Relaxed structures: ScPdCuSn

One point defect at a time was put into ScPdCuSn: Pd-on-Cu antisite; H interstitial. The perfect cell has 32 atoms. Its lattice was held, and the atoms relaxed.

ScPdCuSn (F-43m), relaxed in r2SCAN+D3(BJ):
{"group": "F-43m", "cell": {"a": 6.422}, "sites": [["Cu", "4c", 0.25, 0.25, 0.25], ["Pd", "4d", 0.25, 0.25, 0.75], ["Sc", "4a", 0, 0, 0], ["Sn", "4b", 0, 0, 0.5]]}

A neutral Pd-on-Cu antisite in ScPdCuSn (F-43m), 32-atom cell, relaxed in r2SCAN:
{"group": "F-43m", "cell": {"a": 12.929}, "sites": [["Cu", "4b", 0, 0, 0.5], ["Cu", "24g", 0.001, 0.25, 0.75], ["Pd", "4a", 0, 0, 0], ["Pd", "4c", 0.25, 0.25, 0.25], ["Pd", "4d", 0.25, 0.25, 0.75], ["Pd", "24f", 0, 0, 0.25], ["Sc", "16e", 0.1246, 0.1246, 0.6246], ["Sc", "16e", 0.1254, 0.1254, 0.1254], ["Sn", "16e", 0.125, 0.125, 0.375], ["Sn", "16e", 0.1264, 0.1264, 0.8736]]}

A neutral Pd-on-Cu antisite in ScPdCuSn (F-43m), 32-atom cell, relaxed in PBEsol:
{"group": "F-43m", "cell": {"a": 12.84}, "sites": [["Cu", "4b", 0, 0, 0.5], ["Cu", "24g", 0.0009, 0.25, 0.75], ["Pd", "4a", 0, 0, 0], ["Pd", "4c", 0.25, 0.25, 0.25], ["Pd", "4d", 0.25, 0.25, 0.75], ["Pd", "24f", 0, 0, 0.2495], ["Sc", "16e", 0.1245, 0.1245, 0.6245], ["Sc", "16e", 0.1255, 0.1255, 0.1255], ["Sn", "16e", 0.1249, 0.1249, 0.3751], ["Sn", "16e", 0.1264, 0.1264, 0.8736]]}

A neutral Pd-on-Cu antisite in ScPdCuSn (F-43m), 32-atom cell, relaxed in r2SCAN+D3(BJ):
{"group": "F-43m", "cell": {"a": 12.844}, "sites": [["Cu", "4b", 0, 0, 0.5], ["Cu", "24g", 0.0009, 0.25, 0.75], ["Pd", "4a", 0, 0, 0], ["Pd", "4c", 0.25, 0.25, 0.25], ["Pd", "4d", 0.25, 0.25, 0.75], ["Pd", "24f", 0, 0, 0.2499], ["Sc", "16e", 0.1246, 0.1246, 0.6246], ["Sc", "16e", 0.1255, 0.1255, 0.1255], ["Sn", "16e", 0.125, 0.125, 0.375], ["Sn", "16e", 0.1265, 0.1265, 0.8735]]}

A neutral H interstitial in ScPdCuSn (F-43m), 32-atom cell, relaxed in r2SCAN:
33
Lattice="0 6.4646 6.4646 6.4646 0 6.4646 6.4646 6.4646 0" pbc="T T T"
Sc 3.235 3.248 0.03
Cu 1.614 1.621 1.621
H 4.823 3.308 1.617
Cu 4.833 5.021 1.614
Sc 6.412 3.246 3.207
Sn 6.442 6.458 3.237
Sn 3.121 3.21 3.316
Cu 4.812 1.621 4.824
Pd 4.789 4.831 4.82
Cu 8.06 4.808 4.848
Cu 1.594 4.911 4.848
Pd 8.062 7.977 4.849
Cu 4.822 8.086 4.874
Sn 6.526 9.673 6.377
Sc 6.452 0.036 6.451
Sn 6.433 3.239 6.469
Sc 6.44 6.417 6.463
Sn 3.193 6.462 6.453
Sn 9.671 6.456 6.466
Sc 9.677 9.688 6.471
Pd 8.022 11.296 8.049
Cu 4.83 4.847 8.081
Pd 8.078 4.831 8.113
Pd 4.826 7.979 8.08
Cu 8.028 8.086 8.076
Pd 11.292 8.07 8.08
Sn 6.454 6.465 9.714
Sc 9.661 6.498 9.706
Sn 9.68 9.705 9.687
Sc 12.899 9.686 9.693
Sc 9.673 12.881 9.695
Pd 8.063 8.143 11.313
Pd 11.318 11.295 11.341

A neutral H interstitial in ScPdCuSn (F-43m), 32-atom cell, relaxed in PBEsol:
33
Lattice="0 6.4199 6.4199 6.4199 0 6.4199 6.4199 6.4199 0" pbc="T T T"
Sc 3.214 3.224 0.033
Cu 1.596 1.608 1.608
H 4.79 3.278 1.608
Cu 4.804 4.999 1.603
Sc 6.367 3.223 3.185
Sn 6.402 6.415 3.222
Sn 3.109 3.19 3.281
Cu 4.776 1.608 4.793
Pd 4.756 4.8 4.79
Cu 8.009 4.762 4.815
Cu 1.586 4.864 4.815
Pd 8.009 7.94 4.816
Cu 4.784 8.029 4.837
Sn 6.47 9.608 6.341
Sc 6.41 0.034 6.402
Sn 6.385 3.216 6.426
Sn 3.167 6.416 6.406
Sc 6.399 6.375 6.413
Sn 9.599 6.412 6.419
Sc 9.611 9.622 6.428
Cu 4.801 4.827 8.025
Pd 4.797 7.912 8.023
Cu 7.972 8.028 8.021
Pd 11.217 8.005 8.024
Pd 7.967 11.221 7.997
Pd 8.015 4.8 8.054
Sc 9.592 6.451 9.64
Sn 9.617 9.637 9.613
Sc 12.81 9.62 9.627
Sc 9.602 12.794 9.63
Sn 6.414 6.419 9.653
Pd 8.011 8.094 11.235
Pd 11.233 11.219 11.259

A neutral H interstitial in ScPdCuSn (F-43m), 32-atom cell, relaxed in r2SCAN+D3(BJ):
33
Lattice="0 6.422 6.422 6.422 0 6.422 6.422 6.422 0" pbc="T T T"
Sc 3.214 3.225 0.028
Cu 1.604 1.61 1.609
H 4.791 3.288 1.606
Cu 4.796 4.992 1.605
Sc 6.371 3.224 3.185
Sn 6.402 6.417 3.216
Sn 3.108 3.189 3.288
Cu 4.785 1.61 4.793
Pd 4.762 4.8 4.79
Cu 8.004 4.774 4.816
Cu 1.581 4.869 4.816
Pd 8.006 7.936 4.817
Cu 4.793 8.032 4.84
Sn 6.476 9.61 6.343
Sc 6.41 0.033 6.409
Sn 6.39 3.217 6.429
Sn 3.171 6.418 6.407
Sc 6.399 6.377 6.42
Sn 9.605 6.415 6.419
Sc 9.614 9.624 6.428
Cu 4.795 4.818 8.028
Pd 4.793 7.921 8.027
Cu 7.979 8.032 8.023
Pd 11.215 8.014 8.027
Pd 7.974 11.222 7.998
Pd 8.027 4.8 8.057
Sn 6.413 6.42 9.649
Sc 9.596 6.454 9.645
Sn 9.616 9.64 9.624
Sc 12.814 9.623 9.628
Sc 9.607 12.798 9.634
Pd 8.006 8.089 11.239
Pd 11.243 11.222 11.265
